Relaxed structures: In2GaP3

Biaxial strain was applied to In2GaP3 in the (0001) plane. Positive strain is tensile. Indices refer to the conventional cell of the ordered crystal (P3m1). On the cubic axes of the simpler crystal in which Ga and In aren't told apart, (0001) is of the type {111}. The atoms and the rest of the lattice relaxed, so that the only stress is the imposed one.

In2GaP3 (P3m1), -1% biaxial strain in the (0001) plane, relaxed in PBE (Quantum ESPRESSO):
{"group": "P3m1", "cell": {"a": 4.065, "c": 10.137}, "sites": [["Ga", "1b", "1/3", "2/3", 0.668], ["In", "1a", 0, 0, 0.9951], ["In", "1c", "2/3", "1/3", 0.3411], ["P", "1a", 0, 0, 0.2478], ["P", "1b", "1/3", "2/3", 0.9026], ["P", "1c", "2/3", "1/3", 0.5953]]}

In2GaP3 (P3m1), +1% biaxial strain in the (0001) plane, relaxed in PBE (Quantum ESPRESSO):
{"group": "P3m1", "cell": {"a": 4.147, "c": 10.028}, "sites": [["Ga", "1b", "1/3", "2/3", 0.6671], ["In", "1a", 0, 0, 0.9934], ["In", "1c", "2/3", "1/3", 0.339], ["P", "1a", 0, 0, 0.2495], ["P", "1b", "1/3", "2/3", 0.9046], ["P", "1c", "2/3", "1/3", 0.5963]]}

In2GaP3 (P3m1), +2% biaxial strain in the (0001) plane, relaxed in PBE (Quantum ESPRESSO):
{"group": "P3m1", "cell": {"a": 4.188, "c": 9.98}, "sites": [["Ga", "1b", "1/3", "2/3", 0.6667], ["In", "1a", 0, 0, 0.9927], ["In", "1c", "2/3", "1/3", 0.3381], ["P", "1a", 0, 0, 0.2503], ["P", "1b", "1/3", "2/3", 0.9056], ["P", "1c", "2/3", "1/3", 0.5968]]}

In2GaP3 (P3m1), +2% biaxial strain in the (0001) plane, other dimensions held, relaxed in PBE (Quantum ESPRESSO):
{"group": "P3m1", "cell": {"a": 4.188, "c": 10.082}, "sites": [["Ga", "1b", "1/3", "2/3", 0.6674], ["In", "1a", 0, 0, 0.9932], ["In", "1c", "2/3", "1/3", 0.3385], ["P", "1a", 0, 0, 0.2497], ["P", "1b", "1/3", "2/3", 0.9051], ["P", "1c", "2/3", "1/3", 0.5962]]}
